Relaxed structures: Hf5TiC3N3

In Hf5TiC3N3, one C atom in 9 (site 1 of 3) was replaced by B, O or Si. All runs used one cell of 36 atoms, in which the atoms and the lattice relaxed.

Hf5TiC3N3 (P3m1), relaxed in HSE06:
{"group": "P3m1", "cell": {"a": 3.21, "c": 15.684}, "sites": [["C", "1a", 0, 0, 0.7595], ["C", "1c", "2/3", "1/3", 0.0798], ["C", "1c", "2/3", "1/3", 0.584], ["Hf", "1a", 0, 0, 0.504], ["Hf", "1a", 0, 0, 0.9957], ["Hf", "1b", "1/3", "2/3", 0.1633], ["Hf", "1b", "1/3", "2/3", 0.6722], ["Hf", "1c", "2/3", "1/3", 0.332], ["N", "1a", 0, 0, 0.2512], ["N", "1b", "1/3", "2/3", 0.4143], ["N", "1b", "1/3", "2/3", 0.9126], ["Ti", "1c", "2/3", "1/3", 0.8315]]}

B substituting for C (site 1 of 3) in Hf5TiC3N3 (P3m1), 1 in 9, relaxed in r2SCAN:
{"group": "P31m", "cell": {"a": 5.582, "c": 15.73}, "sites": [["B", "1a", 0, 0, 0.2405], ["C", "2b", "1/3", "2/3", 0.2413], ["C", "3c", 0, 0.333, 0.9193], ["C", "3c", 0, 0.3337, 0.4176], ["Hf", "1a", 0, 0, 0.0044], ["Hf", "1a", 0, 0, 0.4959], ["Hf", "2b", "1/3", "2/3", 0.0039], ["Hf", "2b", "1/3", "2/3", 0.4964], ["Hf", "3c", 0, 0.3337, 0.6684], ["Hf", "3c", 0, 0.6628, 0.3289], ["Hf", "3c", 0, 0.6663, 0.8364], ["N", "1a", 0, 0, 0.7485], ["N", "2b", "1/3", "2/3", 0.7486], ["N", "3c", 0, 0.6656, 0.0848], ["N", "3c", 0, 0.6671, 0.5868], ["Ti", "3c", 0, 0.339, 0.1679]]}

B substituting for C (site 1 of 3) in Hf5TiC3N3 (P3m1), 1 in 9, relaxed in PBEsol:
{"group": "P31m", "cell": {"a": 5.547, "c": 15.618}, "sites": [["B", "1a", 0, 0, 0.2402], ["C", "2b", "1/3", "2/3", 0.2411], ["C", "3c", 0, 0.3329, 0.9197], ["C", "3c", 0, 0.3335, 0.4167], ["Hf", "1a", 0, 0, 0.0051], ["Hf", "1a", 0, 0, 0.4963], ["Hf", "2b", "1/3", "2/3", 0.0043], ["Hf", "2b", "1/3", "2/3", 0.497], ["Hf", "3c", 0, 0.3336, 0.6682], ["Hf", "3c", 0, 0.6621, 0.3289], ["Hf", "3c", 0, 0.6664, 0.8362], ["N", "1a", 0, 0, 0.7491], ["N", "2b", "1/3", "2/3", 0.7492], ["N", "3c", 0, 0.6656, 0.0859], ["N", "3c", 0, 0.6671, 0.5861], ["Ti", "3c", 0, 0.3405, 0.1669]]}

B substituting for C (site 1 of 3) in Hf5TiC3N3 (P3m1), 1 in 9, relaxed in HSE06:
{"group": "P31m", "cell": {"a": 5.574, "c": 15.711}, "sites": [["B", "1a", 0, 0, 0.2398], ["C", "2b", "1/3", "2/3", 0.2404], ["C", "3c", 0, 0.333, 0.9196], ["C", "3c", 0, 0.3336, 0.4173], ["Hf", "1a", 0, 0, 0.0044], ["Hf", "1a", 0, 0, 0.4961], ["Hf", "2b", "1/3", "2/3", 0.004], ["Hf", "2b", "1/3", "2/3", 0.4964], ["Hf", "3c", 0, 0.3341, 0.6686], ["Hf", "3c", 0, 0.6629, 0.3289], ["Hf", "3c", 0, 0.666, 0.8363], ["N", "1a", 0, 0, 0.7485], ["N", "2b", "1/3", "2/3", 0.7487], ["N", "3c", 0, 0.6655, 0.0855], ["N", "3c", 0, 0.667, 0.5867], ["Ti", "3c", 0, 0.339, 0.1679]]}

O substituting for C (site 1 of 3) in Hf5TiC3N3 (P3m1), 1 in 9, relaxed in r2SCAN:
{"group": "P31m", "cell": {"a": 5.572, "c": 15.66}, "sites": [["C", "2b", "1/3", "2/3", 0.242], ["C", "3c", 0, 0.3332, 0.92], ["C", "3c", 0, 0.3336, 0.4147], ["Hf", "1a", 0, 0, 0.008], ["Hf", "1a", 0, 0, 0.4952], ["Hf", "2b", "1/3", "2/3", 0.0021], ["Hf", "2b", "1/3", "2/3", 0.4967], ["Hf", "3c", 0, 0.3316, 0.6675], ["Hf", "3c", 0, 0.661, 0.3289], ["Hf", "3c", 0, 0.6686, 0.8372], ["N", "1a", 0, 0, 0.7489], ["N", "2b", "1/3", "2/3", 0.7482], ["N", "3c", 0, 0.6651, 0.0894], ["N", "3c", 0, 0.6659, 0.5855], ["O", "1a", 0, 0, 0.2452], ["Ti", "3c", 0, 0.3644, 0.1649]]}

O substituting for C (site 1 of 3) in Hf5TiC3N3 (P3m1), 1 in 9, relaxed in PBEsol:
{"group": "P31m", "cell": {"a": 5.538, "c": 15.555}, "sites": [["C", "2b", "1/3", "2/3", 0.2418], ["C", "3c", 0, 0.3333, 0.9202], ["C", "3c", 0, 0.3336, 0.4142], ["Hf", "1a", 0, 0, 0.0081], ["Hf", "1a", 0, 0, 0.4957], ["Hf", "2b", "1/3", "2/3", 0.0028], ["Hf", "2b", "1/3", "2/3", 0.4972], ["Hf", "3c", 0, 0.3317, 0.6674], ["Hf", "3c", 0, 0.6617, 0.3288], ["Hf", "3c", 0, 0.6682, 0.8369], ["N", "1a", 0, 0, 0.7495], ["N", "2b", "1/3", "2/3", 0.7488], ["N", "3c", 0, 0.6653, 0.0899], ["N", "3c", 0, 0.666, 0.585], ["O", "1a", 0, 0, 0.2439], ["Ti", "3c", 0, 0.3615, 0.1647]]}

O substituting for C (site 1 of 3) in Hf5TiC3N3 (P3m1), 1 in 9, relaxed in HSE06:
{"group": "P31m", "cell": {"a": 5.566, "c": 15.64}, "sites": [["C", "2b", "1/3", "2/3", 0.2412], ["C", "3c", 0, 0.3332, 0.9203], ["C", "3c", 0, 0.3336, 0.4145], ["Hf", "1a", 0, 0, 0.0086], ["Hf", "1a", 0, 0, 0.495], ["Hf", "2b", "1/3", "2/3", 0.0022], ["Hf", "2b", "1/3", "2/3", 0.4965], ["Hf", "3c", 0, 0.3316, 0.6676], ["Hf", "3c", 0, 0.661, 0.3285], ["Hf", "3c", 0, 0.6687, 0.8373], ["N", "1a", 0, 0, 0.749], ["N", "2b", "1/3", "2/3", 0.7483], ["N", "3c", 0, 0.6647, 0.0901], ["N", "3c", 0, 0.6659, 0.5854], ["O", "1a", 0, 0, 0.2448], ["Ti", "3c", 0, 0.3663, 0.1649]]}

Si substituting for C (site 1 of 3) in Hf5TiC3N3 (P3m1), 1 in 9, relaxed in r2SCAN:
{"group": "P31m", "cell": {"a": 5.63, "c": 15.816}, "sites": [["C", "2b", "1/3", "2/3", 0.2428], ["C", "3c", 0, 0.3324, 0.9174], ["C", "3c", 0, 0.3335, 0.4207], ["Hf", "1a", 0, 0, 0.0043], ["Hf", "1a", 0, 0, 0.4987], ["Hf", "2b", "1/3", "2/3", 0.5001], ["Hf", "2b", "1/3", "2/3", 0.9996], ["Hf", "3c", 0, 0.3332, 0.6693], ["Hf", "3c", 0, 0.6542, 0.3347], ["Hf", "3c", 0, 0.6672, 0.8354], ["N", "1a", 0, 0, 0.7486], ["N", "2b", "1/3", "2/3", 0.7482], ["N", "3c", 0, 0.6615, 0.0808], ["N", "3c", 0, 0.6671, 0.5884], ["Si", "1a", 0, 0, 0.2329], ["Ti", "3c", 0, 0.3818, 0.1647]]}

Si substituting for C (site 1 of 3) in Hf5TiC3N3 (P3m1), 1 in 9, relaxed in PBEsol:
{"group": "P31m", "cell": {"a": 5.593, "c": 15.7}, "sites": [["C", "2b", "1/3", "2/3", 0.2426], ["C", "3c", 0, 0.3326, 0.9178], ["C", "3c", 0, 0.3329, 0.4199], ["Hf", "1a", 0, 0, 0.0044], ["Hf", "1a", 0, 0, 0.4994], ["Hf", "2b", "1/3", "2/3", 0], ["Hf", "2b", "1/3", "2/3", 0.5007], ["Hf", "3c", 0, 0.333, 0.6691], ["Hf", "3c", 0, 0.6532, 0.3346], ["Hf", "3c", 0, 0.6671, 0.8353], ["N", "1a", 0, 0, 0.7492], ["N", "2b", "1/3", "2/3", 0.7489], ["N", "3c", 0, 0.6641, 0.0822], ["N", "3c", 0, 0.6672, 0.5878], ["Si", "1a", 0, 0, 0.2328], ["Ti", "3c", 0, 0.381, 0.1633]]}

Si substituting for C (site 1 of 3) in Hf5TiC3N3 (P3m1), 1 in 9, relaxed in HSE06:
{"group": "P31m", "cell": {"a": 5.624, "c": 15.791}, "sites": [["C", "2b", "1/3", "2/3", 0.2419], ["C", "3c", 0, 0.3324, 0.9178], ["C", "3c", 0, 0.3336, 0.4204], ["Hf", "1a", 0, 0, 0.0045], ["Hf", "1a", 0, 0, 0.4988], ["Hf", "2b", "1/3", "2/3", 0.4998], ["Hf", "2b", "1/3", "2/3", 0.9998], ["Hf", "3c", 0, 0.3335, 0.6694], ["Hf", "3c", 0, 0.6551, 0.3345], ["Hf", "3c", 0, 0.6669, 0.8354], ["N", "1a", 0, 0, 0.7487], ["N", "2b", "1/3", "2/3", 0.7484], ["N", "3c", 0, 0.6614, 0.0817], ["N", "3c", 0, 0.667, 0.5883], ["Si", "1a", 0, 0, 0.2316], ["Ti", "3c", 0, 0.3835, 0.1648]]}
